K4Na3AgO4 (I-42m)

K4Na3AgO4 was derived from KNaO (P4/nmm) by replacing 25% of the Na by Ag in an ordered pattern.

How was it computed?
We optimised the atoms and lattice with plane-wave r2SCAN, keeping the symmetry. We then ran the hybrid HSE06 on the result. For comparison we relaxed it with PBEsol.

Computing times, on virtual CPUs of a shared AMD EPYC server
Method | k-points | One run
r2SCAN | 5×5×5 | 57 s on 1 CPU
PBEsol | 5×5×5 | 37 s on 1 CPU
HSE06 | 3×3×3 | 51 s on 1 CPU
One run is the wall time to compute the 12-atom cell from scratch, at fixed geometry with those k-points, plus any analysis of its bands, orbitals and charges, which differs between methods.

What does the calculation predict?
Property | r2SCAN | HSE06 | PBEsol
Band gap (eV) | 2.00 | 2.84 | 1.44
Formation energy (eV/atom) | −1.092 | n/a | −0.971
Volume per atom (Å³) | 16.47 | n/a | 16.42
Mean static permittivity | 14.3 | n/a | 18.5
Bulk modulus (GPa) | n/a | n/a | 43
Harmonic-mean electron mass (m_e) | 0.373 | n/a | 0.333

In r2SCAN the gap is nearly direct in this ordered cell; the valence edge is mainly O p.

What is known of its stability?
At 0 K, r2SCAN finds no imaginary vibration at the zone centre, though the machine-learned potential MACE-MPA-0 finds a vibration that is very soft or unstable.

Where are the atoms?
The crystal is tetragonal (I-42m). Its primitive cell in POSCAR format:
K4Na3AgO4
1.0
-3.9491 3.9491 0
-3.9491 -3.9491 0
3.9491 0 6.3364
O Ag Na K
4 1 3 4
Direct
0.1505 0.1505 0.7877
0.6371 0.6371 0.7877
0.3629 0.8495 0.2123
0.8495 0.3629 0.2123
0 0 0
0.5 0.5 0
0 0.5 0
0.5 0 0
0.9306 0.9306 0.3656
0.435 0.435 0.3656
0.565 0.0694 0.6344
0.0694 0.565 0.6344